Relaxed structures: Si2GeO6

In Si2GeO6, one Ge atom in 4 was replaced by Al or Ag. All runs used one cell of 36 atoms, in which the atoms and the lattice relaxed.

Ag substituting for Ge in Si2GeO6 (C2), 1 in 4, spin-polarized, relaxed in PBE:
36
Lattice="-5.7243 0.0309 4.9697 5.7243 -0.0309 4.9697 -0.1524 8.8965 0" pbc="T T T"
Ag -0.076 4.448 0.066
O 0.753 1.253 1.203
O -0.906 7.644 1.203
Ge 0 0 2.182
O 2.661 2.414 2.709
O -3.123 2.577 2.73
O 2.97 6.32 2.73
O -2.813 6.483 2.709
O -1.27 0.68 3.17
O 1.118 8.217 3.17
Si -1.915 2.077 3.706
O -0.753 3.232 3.749
O 0.601 5.665 3.749
Si 1.763 6.819 3.706
Si 3.62 1.839 3.906
Si -3.772 7.058 3.906
Ge -0.076 4.448 4.825
O 2.696 1.628 5.222
O -2.491 1.734 5.194
O 2.339 7.163 5.194
O -2.849 7.268 5.222
O -4.032 3.772 5.545
O 3.88 5.125 5.545
O 1.193 3.795 5.848
O -1.346 5.101 5.848
Si -3.675 2.288 6.173
Si 3.523 6.608 6.173
Si 1.74 2.333 6.336
Si -1.893 6.563 6.336
O 0.43 1.379 6.544
O -0.582 7.518 6.544
Ge 0 0 7.537
O -1.452 0.41 8.458
O 1.3 8.486 8.458
O -0.786 2.773 9.17
O 0.634 6.124 9.17
